Crystal record: Ta2ZnBrCl5 (Cm)

Ta2ZnBrCl5 was derived from V2CdBr6 (C2/m) by replacing V by Ta, then replacing Cd by Zn, then replacing 83.3% of the Br by Cl in an ordered pattern.

r2SCAN+D3(BJ): meta-GGA DFT (VASP), gave the structure
rev-vdW-DF2: plane-wave DFT (VASP), relaxed for itself
vdW-DF2: plane-wave DFT (VASP), at the r2SCAN+D3(BJ) geometry

Computing times, on virtual CPUs of a shared Intel Xeon server
Method | k-points | One run
r2SCAN+D3(BJ) (VASP) | 10×10×4 | 3.8 min on 16 CPUs
rev-vdW-DF2 (VASP) | 10×10×4 | 2.3 min on 4 CPUs
vdW-DF2 (VASP) | 10×10×4 | 5.3 min on 2 CPUs
One run is the wall time to compute the 9-atom cell from scratch, at fixed geometry with those k-points, plus any analysis of its bands, orbitals and charges, which differs between methods.

The formation energy's elemental references include the Br2 molecule. vdW-DF2 is the second nonlocal van der Waals functional, made for molecules. The density of states is a broadened average over interpolated bands, and can be 20% or more from the value at the Fermi level itself. A review of the runs doubts the density of states, as the average over energy may be far from the value at the Fermi level itself, and can even change the other way.

Monoclinic, Cm (No. 8), with a = 14.274 Å, b = 3.322 Å, c = 8.456 Å, β = 109.4°
Ta 2a (0.3086, 0, 0.628), 2a (0.6886, 0, 0.371)
Cl 2a (0.0401, 0, 0.310), 2a (0.3130, 0, 0.341), 2a (0.6838, 0, 0.658), 2a (0.3671, 0, 0.955), 2a (0.6323, 0, 0.048)
Br 2a (0.9670, 0, 0.685)
Zn 2a (0.9996, 0, 0.003)

Formation energy (eV/atom): r2SCAN+D3(BJ) gives −1.152, rev-vdW-DF2 gives −1.065
Volume per atom (Å³): r2SCAN+D3(BJ) gives 21.01, rev-vdW-DF2 gives 21.15
Density of states within 0.4 eV of E_F (states/eV per atom): r2SCAN+D3(BJ) gives 0.24, rev-vdW-DF2 gives 0.35, vdW-DF2 gives 0.31

It has no band gap in r2SCAN+D3(BJ), and the states at the Fermi level are mainly Ta d.

Its r2SCAN+D3(BJ) energy of mixing from Ta2ZnBr6 and Ta2ZnCl6 in the C2/m structure is +6 meV/atom.